Relaxed structures: Sr2PtAuAl12

In Sr2PtAuAl12, every Al atom was replaced by Zn, Ga or In. Each began in the structure of Sr2PtAuAl12, and the atoms and the lattice relaxed within its symmetry.

Sr2PtAuAl12 (I4/mmm), relaxed in AM05 (Quantum ESPRESSO):
{"group": "I4/mmm", "cell": {"a": 6.097, "c": 17.129}, "sites": [["Al", "8g", 0, 0.5, 0.175], ["Al", "16m", 0.2454, 0.2454, 0.4165], ["Au", "2a", 0, 0, 0], ["Pt", "2b", 0, 0, 0.5], ["Sr", "4e", 0, 0, 0.2483]]}

Sr2PtAuAl12 (I4/mmm), relaxed in mBEEF (VASP):
{"group": "I4/mmm", "cell": {"a": 6.14, "c": 16.967}, "sites": [["Al", "8g", 0, 0.5, 0.1735], ["Al", "16m", 0.2448, 0.2448, 0.4167], ["Au", "2a", 0, 0, 0], ["Pt", "2b", 0, 0, 0.5], ["Sr", "4e", 0, 0, 0.2482]]}

Sr2PtAuAl12 (I4/mmm), relaxed in r2SCAN+SOC (our DFT code):
{"group": "I4/mmm", "cell": {"a": 6.13, "c": 17.155}, "sites": [["Al", "8g", 0, 0.5, 0.1744], ["Al", "16m", 0.2451, 0.2451, 0.4171], ["Au", "2a", 0, 0, 0], ["Pt", "2b", 0, 0, 0.5], ["Sr", "4e", 0, 0, 0.2482]]}

Sr2PtAuAl12 (I4/mmm), relaxed in HSE03 (our DFT code):
{"group": "I4/mmm", "cell": {"a": 6.146, "c": 17.142}, "sites": [["Al", "8g", 0, 0.5, 0.1745], ["Al", "16m", 0.2446, 0.2446, 0.4168], ["Au", "2a", 0, 0, 0], ["Pt", "2b", 0, 0, 0.5], ["Sr", "4e", 0, 0, 0.248]]}

Sr2PtAuAl12 (I4/mmm), relaxed in vdW-DF-C09 (SIESTA):
{"group": "I4/mmm", "cell": {"a": 6.151, "c": 17.142}, "sites": [["Al", "8g", 0, 0.5, 0.175], ["Al", "16m", 0.2451, 0.2451, 0.4161], ["Au", "2a", 0, 0, 0], ["Pt", "2b", 0, 0, 0.5], ["Sr", "4e", 0, 0, 0.2481]]}

Sr2PtAuZn12 (I4/mmm), relaxed in PBEsol (our DFT code):
{"group": "I4/mmm", "cell": {"a": 6.197, "c": 15.63}, "sites": [["Au", "2a", 0, 0, 0], ["Pt", "2b", 0, 0, 0.5], ["Sr", "4e", 0, 0, 0.2484], ["Zn", "8g", 0, 0.5, 0.1707], ["Zn", "16m", 0.2455, 0.2455, 0.4137]]}

Sr2PtAuZn12 (I4/mmm), relaxed in r2SCAN+SOC (our DFT code):
{"group": "I4/mmm", "cell": {"a": 6.224, "c": 15.795}, "sites": [["Au", "2a", 0, 0, 0], ["Pt", "2b", 0, 0, 0.5], ["Sr", "4e", 0, 0, 0.2485], ["Zn", "8g", 0, 0.5, 0.1705], ["Zn", "16m", 0.2454, 0.2454, 0.4144]]}

Sr2PtAuZn12 (I4/mmm), relaxed in HSE03 (our DFT code):
{"group": "I4/mmm", "cell": {"a": 6.326, "c": 16.04}, "sites": [["Au", "2a", 0, 0, 0], ["Pt", "2b", 0, 0, 0.5], ["Sr", "4e", 0, 0, 0.2479], ["Zn", "8g", 0, 0.5, 0.1709], ["Zn", "16m", 0.2442, 0.2442, 0.4155]]}

Sr2PtAuGa12 (I4/mmm), relaxed in r2SCAN+SOC (our DFT code):
{"group": "I4/mmm", "cell": {"a": 6.248, "c": 16.136}, "sites": [["Au", "2a", 0, 0, 0], ["Ga", "8g", 0, 0.5, 0.1732], ["Ga", "16m", 0.2442, 0.2442, 0.4138], ["Pt", "2b", 0, 0, 0.5], ["Sr", "4e", 0, 0, 0.2471]]}

Sr2PtAuGa12 (I4/mmm), relaxed in HSE03 (our DFT code):
{"group": "I4/mmm", "cell": {"a": 6.28, "c": 16.293}, "sites": [["Au", "2a", 0, 0, 0], ["Ga", "8g", 0, 0.5, 0.1735], ["Ga", "16m", 0.2436, 0.2436, 0.4141], ["Pt", "2b", 0, 0, 0.5], ["Sr", "4e", 0, 0, 0.2468]]}

Sr2PtAuIn12 (I4/mmm), relaxed in PBEsol (our DFT code):
{"group": "I4/mmm", "cell": {"a": 6.697, "c": 18.396}, "sites": [["Au", "2a", 0, 0, 0], ["In", "8g", 0, 0.5, 0.1755], ["In", "16m", 0.2452, 0.2452, 0.4168], ["Pt", "2b", 0, 0, 0.5], ["Sr", "4e", 0, 0, 0.246]]}

Sr2PtAuIn12 (I4/mmm), relaxed in AM05 (Quantum ESPRESSO):
{"group": "I4/mmm", "cell": {"a": 6.705, "c": 18.447}, "sites": [["Au", "2a", 0, 0, 0], ["In", "8g", 0, 0.5, 0.1756], ["In", "16m", 0.2451, 0.2451, 0.4169], ["Pt", "2b", 0, 0, 0.5], ["Sr", "4e", 0, 0, 0.2458]]}

Sr2PtAuIn12 (I4/mmm), relaxed in mBEEF (VASP):
{"group": "I4/mmm", "cell": {"a": 6.724, "c": 18.488}, "sites": [["Au", "2a", 0, 0, 0], ["In", "8g", 0, 0.5, 0.1751], ["In", "16m", 0.2461, 0.2461, 0.4178], ["Pt", "2b", 0, 0, 0.5], ["Sr", "4e", 0, 0, 0.2471]]}

Sr2PtAuIn12 (I4/mmm), relaxed in r2SCAN+SOC (our DFT code):
{"group": "I4/mmm", "cell": {"a": 6.745, "c": 18.474}, "sites": [["Au", "2a", 0, 0, 0], ["In", "8g", 0, 0.5, 0.1753], ["In", "16m", 0.245, 0.245, 0.4171], ["Pt", "2b", 0, 0, 0.5], ["Sr", "4e", 0, 0, 0.2461]]}

Sr2PtAuIn12 (I4/mmm), relaxed in HSE06 (our DFT code):
{"group": "I4/mmm", "cell": {"a": 6.771, "c": 18.484}, "sites": [["Au", "2a", 0, 0, 0], ["In", "8g", 0, 0.5, 0.1752], ["In", "16m", 0.2444, 0.2444, 0.4171], ["Pt", "2b", 0, 0, 0.5], ["Sr", "4e", 0, 0, 0.2458]]}

Sr2PtAuIn12 (I4/mmm), relaxed in HSE03 (our DFT code):
{"group": "I4/mmm", "cell": {"a": 6.785, "c": 18.517}, "sites": [["Au", "2a", 0, 0, 0], ["In", "8g", 0, 0.5, 0.1752], ["In", "16m", 0.2443, 0.2443, 0.4171], ["Pt", "2b", 0, 0, 0.5], ["Sr", "4e", 0, 0, 0.2456]]}

Sr2PtAuIn12 (I4/mmm), relaxed in vdW-DF-C09 (SIESTA):
{"group": "I4/mmm", "cell": {"a": 6.731, "c": 18.497}, "sites": [["Au", "2a", 0, 0, 0], ["In", "8g", 0, 0.5, 0.1756], ["In", "16m", 0.2453, 0.2453, 0.4166], ["Pt", "2b", 0, 0, 0.5], ["Sr", "4e", 0, 0, 0.2458]]}

Sr2PtAuGa12 (I4/mmm), held on the lattice of Sr2PtAuAl12, relaxed in r2SCAN (our DFT code):
{"group": "I4/mmm", "cell": {"a": 6.137, "c": 17.157}, "sites": [["Au", "2a", 0, 0, 0], ["Ga", "8g", 0, 0.5, 0.1743], ["Ga", "16m", 0.2443, 0.2443, 0.4136], ["Pt", "2b", 0, 0, 0.5], ["Sr", "4e", 0, 0, 0.2464]]}

Sr2PtAuGa12 (I4/mmm), held on the lattice of Sr2PtAuAl12, relaxed in PBEsol (our DFT code):
{"group": "I4/mmm", "cell": {"a": 6.106, "c": 17.113}, "sites": [["Au", "2a", 0, 0, 0], ["Ga", "8g", 0, 0.5, 0.1751], ["Ga", "16m", 0.2447, 0.2447, 0.4133], ["Pt", "2b", 0, 0, 0.5], ["Sr", "4e", 0, 0, 0.2465]]}

Sr2PtAuGa12 (I4/mmm), held on the lattice of Sr2PtAuAl12, relaxed in r2SCAN+SOC (our DFT code):
{"group": "I4/mmm", "cell": {"a": 6.13, "c": 17.155}, "sites": [["Au", "2a", 0, 0, 0], ["Ga", "8g", 0, 0.5, 0.1744], ["Ga", "16m", 0.2445, 0.2445, 0.4138], ["Pt", "2b", 0, 0, 0.5], ["Sr", "4e", 0, 0, 0.2465]]}

Sr2PtAuGa12 (I4/mmm), held on the lattice of Sr2PtAuAl12, relaxed in HSE03 (our DFT code):
{"group": "I4/mmm", "cell": {"a": 6.146, "c": 17.142}, "sites": [["Au", "2a", 0, 0, 0], ["Ga", "8g", 0, 0.5, 0.1748], ["Ga", "16m", 0.2442, 0.2442, 0.4139], ["Pt", "2b", 0, 0, 0.5], ["Sr", "4e", 0, 0, 0.2465]]}
